Relaxed structures: Li2NbBiO6

A uniaxial stress strained Li2NbBiO6 along [0001]. Positive strain is tensile. The atoms and the rest of the lattice relaxed, so that the only stress is the imposed one.

Li2NbBiO6 (R3), relaxed in LDA (VASP):
{"group": "R3", "cell": {"a": 5.294, "c": 13.967}, "sites": [["Bi", "3a", 0, 0, 0.1418], ["Li", "3a", 0, 0, 0.36], ["Li", "3a", 0, 0, 0.6458], ["Nb", "3a", 0, 0, 0.857], ["O", "9b", 0.0015, 0.7154, 0.7518], ["O", "9b", 0.0452, 0.3454, 0.9133]]}

Li2NbBiO6 (R3), -1% uniaxial strain along [0001], relaxed in LDA (VASP):
{"group": "R3", "cell": {"a": 5.299, "c": 13.827}, "sites": [["Bi", "3a", 0, 0, 0.8585], ["Li", "3a", 0, 0, 0.355], ["Li", "3a", 0, 0, 0.6397], ["Nb", "3a", 0, 0, 0.1427], ["O", "9b", 0.0123, 0.3785, 0.4195], ["O", "9b", 0.0487, 0.668, 0.9152]]}

Li2NbBiO6 (R3), +1% uniaxial strain along [0001], relaxed in LDA (VASP):
{"group": "R3", "cell": {"a": 5.289, "c": 14.107}, "sites": [["Bi", "3a", 0, 0, 0.8579], ["Li", "3a", 0, 0, 0.3534], ["Li", "3a", 0, 0, 0.6401], ["Nb", "3a", 0, 0, 0.1434], ["O", "9b", 0.0119, 0.3784, 0.4206], ["O", "9b", 0.0488, 0.6684, 0.9145]]}

Li2NbBiO6 (R3), +2% uniaxial strain along [0001], relaxed in LDA (VASP):
{"group": "R3", "cell": {"a": 5.285, "c": 14.246}, "sites": [["Bi", "3a", 0, 0, 0.1425], ["Li", "3a", 0, 0, 0.3599], ["Li", "3a", 0, 0, 0.6473], ["Nb", "3a", 0, 0, 0.8562], ["O", "9b", 0.002, 0.7155, 0.7525], ["O", "9b", 0.045, 0.3449, 0.9122]]}

Li2NbBiO6 (R3), +2% uniaxial strain along [0001], other dimensions held, relaxed in LDA (VASP):
{"group": "R3", "cell": {"a": 5.294, "c": 14.246}, "sites": [["Bi", "3a", 0, 0, 0.8574], ["Li", "3a", 0, 0, 0.3527], ["Li", "3a", 0, 0, 0.6398], ["Nb", "3a", 0, 0, 0.1439], ["O", "9b", 0.0114, 0.3788, 0.4213], ["O", "9b", 0.0493, 0.6694, 0.9141]]}
